Relaxed structures: CsK3Se2

In CsK3Se2, every Se atom was replaced by S or Te. Each began in the structure of CsK3Se2, and the atoms and the lattice relaxed within its symmetry.

CsK3Se2 (P-4m2), relaxed in PBEsol (VASP):
{"group": "P-4m2", "cell": {"a": 5.53, "c": 7.818}, "sites": [["Cs", "1a", 0, 0, 0], ["K", "1b", 0.5, 0.5, 0], ["K", "1c", 0.5, 0.5, 0.5], ["K", "1d", 0, 0, 0.5], ["Se", "2g", 0, 0.5, 0.2645]]}

CsK3S2 (P-4m2), relaxed in r2SCAN (VASP):
{"group": "P-4m2", "cell": {"a": 5.395, "c": 7.629}, "sites": [["Cs", "1a", 0, 0, 0], ["K", "1b", 0.5, 0.5, 0], ["K", "1c", 0.5, 0.5, 0.5], ["K", "1d", 0, 0, 0.5], ["S", "2g", 0, 0.5, 0.2665]]}

CsK3S2 (P-4m2), relaxed in PBEsol (VASP):
{"group": "P-4m2", "cell": {"a": 5.335, "c": 7.543}, "sites": [["Cs", "1a", 0, 0, 0], ["K", "1b", 0.5, 0.5, 0], ["K", "1c", 0.5, 0.5, 0.5], ["K", "1d", 0, 0, 0.5], ["S", "2g", 0, 0.5, 0.2647]]}

CsK3Te2 (P-4m2), relaxed in PBEsol (VASP):
{"group": "P-4m2", "cell": {"a": 5.872, "c": 8.299}, "sites": [["Cs", "1a", 0, 0, 0], ["K", "1b", 0.5, 0.5, 0], ["K", "1c", 0.5, 0.5, 0.5], ["K", "1d", 0, 0, 0.5], ["Te", "2g", 0, 0.5, 0.2641]]}

CsK3Te2 (P-4m2), held on the lattice of CsK3Se2, relaxed in r2SCAN (VASP):
{"group": "P-4m2", "cell": {"a": 5.592, "c": 7.907}, "sites": [["Cs", "1a", 0, 0, 0], ["K", "1b", 0.5, 0.5, 0], ["K", "1c", 0.5, 0.5, 0.5], ["K", "1d", 0, 0, 0.5], ["Te", "2g", 0, 0.5, 0.2682]]}

CsK3Te2 (P-4m2), held on the lattice of CsK3Se2, relaxed in PBEsol (VASP):
{"group": "P-4m2", "cell": {"a": 5.53, "c": 7.818}, "sites": [["Cs", "1a", 0, 0, 0], ["K", "1b", 0.5, 0.5, 0], ["K", "1c", 0.5, 0.5, 0.5], ["K", "1d", 0, 0, 0.5], ["Te", "2g", 0, 0.5, 0.2665]]}
